Relaxed structures: Al2SSe2

In Al2SSe2 at 2 GPa, every Al atom was replaced by Sc, Ga or In. Each began in the structure of Al2SSe2, and the atoms and the lattice relaxed at 2 GPa within its symmetry.

Sc2SSe2 (I41md), at 2 GPa, relaxed in HSE06 (VASP):
{"group": "I4_1md", "cell": {"a": 7.283, "c": 11.809}, "sites": [["S", "4a", 0, 0, 0.3838], ["Sc", "8b", 0, 0.2362, 0.751], ["Se", "8b", 0, 0.2411, 0.9687]]}

Sc2SSe2 (I41md), at 2 GPa, relaxed in PBEsol (VASP):
{"group": "I4_1md", "cell": {"a": 7.08, "c": 11.602}, "sites": [["S", "4a", 0, 0, 0.3732], ["Sc", "8b", 0, 0.2405, 0.7523], ["Se", "8b", 0, 0.2346, 0.9727]]}

Sc2SSe2 (I41md), at 2 GPa, relaxed in r2SCAN (VASP):
{"group": "I4_1md", "cell": {"a": 7.258, "c": 11.759}, "sites": [["S", "4a", 0, 0, 0.3806], ["Sc", "8b", 0, 0.237, 0.7513], ["Se", "8b", 0, 0.2401, 0.97]]}

Ga2SSe2 (I41md), at 2 GPa, relaxed in HSE06 (VASP):
{"group": "I4_1md", "cell": {"a": 6.896, "c": 10.995}, "sites": [["Ga", "8b", 0, 0.2381, 0.7508], ["S", "4a", 0, 0, 0.3836], ["Se", "8b", 0, 0.2418, 0.9689]]}

Ga2SSe2 (I41md), at 2 GPa, relaxed in PBEsol (VASP):
{"group": "I4_1md", "cell": {"a": 6.838, "c": 10.835}, "sites": [["Ga", "8b", 0, 0.2383, 0.7504], ["S", "4a", 0, 0, 0.3793], ["Se", "8b", 0, 0.2376, 0.9715]]}

Ga2SSe2 (I41md), at 2 GPa, relaxed in r2SCAN (VASP):
{"group": "I4_1md", "cell": {"a": 6.893, "c": 10.915}, "sites": [["Ga", "8b", 0, 0.2379, 0.7505], ["S", "4a", 0, 0, 0.3819], ["Se", "8b", 0, 0.2412, 0.97]]}

In2SSe2 (I41md), at 2 GPa, relaxed in HSE06 (VASP):
{"group": "I4_1md", "cell": {"a": 7.304, "c": 11.72}, "sites": [["In", "8b", 0, 0.2398, 0.7517], ["S", "4a", 0, 0, 0.3772], ["Se", "8b", 0, 0.2366, 0.9713]]}

In2SSe2 (I41md), at 2 GPa, relaxed in PBEsol (VASP):
{"group": "I4_1md", "cell": {"a": 7.22, "c": 11.535}, "sites": [["In", "8b", 0, 0.2404, 0.7514], ["S", "4a", 0, 0, 0.3717], ["Se", "8b", 0, 0.2306, 0.9743]]}

In2SSe2 (I41md), at 2 GPa, relaxed in r2SCAN (VASP):
{"group": "I4_1md", "cell": {"a": 7.304, "c": 11.629}, "sites": [["In", "8b", 0, 0.24, 0.7513], ["S", "4a", 0, 0, 0.3744], ["Se", "8b", 0, 0.2352, 0.973]]}
